AuAsP2Se7 (C2)

AuAsP2Se7 was modelled from AuSbP2O7 (C2; itself made from Mn2V2O7 by substitution) by replacing Sb by As, then replacing O by Se.

Method
Structure relaxed by PBEsol in the program GPAW. Also run on that structure: r2SCAN+rVV10 (VASP). Relaxed separately: the machine-learned potential SevenNet-l3i5+D3(BJ).

Computing times, on virtual CPUs of a shared server
Method | k-points | One run
PBEsol (GPAW) | 4×4×5 | 5.9 min on 8 CPUs
r2SCAN+rVV10 (VASP) | 4×4×5 | not given
SevenNet-l3i5+D3(BJ) | n/a | under 1 s on 1 CPU
One run is the wall time to compute the 11-atom cell from scratch, at fixed geometry with those k-points, plus any analysis of its bands, orbitals and charges, which differs between methods.

An atom moved by 1.1 Å as the cell relaxed, so its bonds may not be those that it was built with. The formation energy's elemental references include orthorhombic P.

Structure
data_AuAsP2Se7
_symmetry_space_group_name_H-M 'C2'
_symmetry_Int_Tables_number 5
_cell_length_a 8.325
_cell_length_b 11.709
_cell_length_c 6.26
_cell_angle_alpha 90
_cell_angle_beta 107.26
_cell_angle_gamma 90
loop_
_atom_site_label
_atom_site_fract_x
_atom_site_fract_y
_atom_site_fract_z
Se1 0 0.6433 0.5
Se2 0.2109 0.1731 0.7526
Se3 0.1333 0.3666 0.2567
Se4 0.125 0.963 0.2543
P1 0.3049 0.0245 0.5796
As1 0 0.1183 0
Au1 0 0.684 0

Properties
Band gap (eV): PBEsol gives 0.41, r2SCAN+rVV10 gives 0.66
Formation energy (eV/atom): PBEsol gives 0.083, SevenNet-l3i5+D3(BJ) gives 0.037
Volume per atom (Å³): PBEsol gives 26.49, SevenNet-l3i5+D3(BJ) gives 24.72
Bulk modulus (GPa): SevenNet-l3i5+D3(BJ) gives 27

In PBEsol the gap is indirect; the valence edge is mainly Se p; the conduction edge is mainly Se p and P s. Local-orbital PBE in the program CP2K disagrees on the volume per atom, giving 31.14 Å³.

Stability
At 0 K, SevenNet-l3i5+D3(BJ) finds no imaginary vibration at the zone centre. In PBEsol it is unstable against its elements.